Relaxed structures: IrPt2Zn

One point defect at a time was put into IrPt2Zn: Pt vacancy; Zn-on-Pt antisite. The perfect cell has 32 atoms. Its lattice was held, and the atoms relaxed.

IrPt2Zn (Cmmm), relaxed in PBEsol (VASP):
{"group": "Cmmm", "cell": {"a": 5.519, "b": 7.603, "c": 2.728}, "sites": [["Ir", "2a", 0, 0, 0], ["Pt", "4f", 0.25, 0.25, 0.5], ["Zn", "2b", 0, 0.5, 0]]}

A neutral Pt vacancy in IrPt2Zn (Cmmm), 32-atom cell, relaxed in r2SCAN (VASP):
{"group": "C2/m", "cell": {"a": 11.118, "b": 10.977, "c": 9.443, "beta": 126.06}, "sites": [["Ir", "8j", 0.2466, 0.3782, 0.7447], ["Ir", "8j", 0.249, 0.3743, 0.2494], ["Pt", "2a", 0, 0, 0], ["Pt", "2b", 0, 0.5, 0], ["Pt", "2c", 0, 0, 0.5], ["Pt", "4e", 0.25, 0.25, 0], ["Pt", "4f", 0.25, 0.25, 0.5], ["Pt", "4g", 0, 0.2494, 0], ["Pt", "4h", 0, 0.2516, 0.5], ["Pt", "4i", 0.2399, 0.5, 0.4937], ["Pt", "4i", 0.2483, 0.5, 0.9974], ["Zn", "8j", 0.0002, 0.125, 0.7487], ["Zn", "8j", 0.0017, 0.3771, 0.7428]]}

A neutral Pt vacancy in IrPt2Zn (Cmmm), 32-atom cell, relaxed in PBEsol (VASP):
{"group": "C2/m", "cell": {"a": 11.038, "b": 10.913, "c": 9.395, "beta": 125.97}, "sites": [["Ir", "8j", 0.2471, 0.3779, 0.7451], ["Ir", "8j", 0.2488, 0.3742, 0.2494], ["Pt", "2a", 0, 0, 0], ["Pt", "2b", 0, 0.5, 0], ["Pt", "2c", 0, 0, 0.5], ["Pt", "4e", 0.25, 0.25, 0], ["Pt", "4f", 0.25, 0.25, 0.5], ["Pt", "4g", 0, 0.2494, 0], ["Pt", "4h", 0, 0.2516, 0.5], ["Pt", "4i", 0.2418, 0.5, 0.4952], ["Pt", "4i", 0.2486, 0.5, 0.9978], ["Zn", "8j", 0.0005, 0.1252, 0.749], ["Zn", "8j", 0.0016, 0.3774, 0.7429]]}

A neutral Zn-on-Pt antisite in IrPt2Zn (Cmmm), 32-atom cell, relaxed in r2SCAN (VASP):
{"group": "C2/m", "cell": {"a": 11.118, "b": 10.977, "c": 9.443, "beta": 126.06}, "sites": [["Ir", "8j", 0.2473, 0.3764, 0.7477], ["Ir", "8j", 0.2498, 0.1262, 0.7503], ["Pt", "2a", 0, 0, 0], ["Pt", "2b", 0, 0.5, 0], ["Pt", "2c", 0, 0, 0.5], ["Pt", "4e", 0.25, 0.25, 0], ["Pt", "4f", 0.25, 0.25, 0.5], ["Pt", "4g", 0, 0.2489, 0], ["Pt", "4h", 0, 0.2513, 0.5], ["Pt", "4i", 0.2372, 0.5, 0.4894], ["Pt", "4i", 0.2492, 0, 0.9992], ["Zn", "2d", 0, 0.5, 0.5], ["Zn", "8j", 0.0017, 0.1237, 0.2526], ["Zn", "8j", 0.002, 0.3726, 0.7547]]}

A neutral Zn-on-Pt antisite in IrPt2Zn (Cmmm), 32-atom cell, relaxed in PBEsol (VASP):
{"group": "C2/m", "cell": {"a": 11.038, "b": 10.913, "c": 9.395, "beta": 125.97}, "sites": [["Ir", "8j", 0.2479, 0.3762, 0.7481], ["Ir", "8j", 0.2499, 0.1261, 0.7503], ["Pt", "2a", 0, 0, 0], ["Pt", "2b", 0, 0.5, 0], ["Pt", "2c", 0, 0, 0.5], ["Pt", "4e", 0.25, 0.25, 0], ["Pt", "4f", 0.25, 0.25, 0.5], ["Pt", "4g", 0, 0.249, 0], ["Pt", "4h", 0, 0.2512, 0.5], ["Pt", "4i", 0.2386, 0.5, 0.4906], ["Pt", "4i", 0.2491, 0, 0.9992], ["Zn", "2d", 0, 0.5, 0.5], ["Zn", "8j", 0.0016, 0.1239, 0.2524], ["Zn", "8j", 0.002, 0.3728, 0.7542]]}
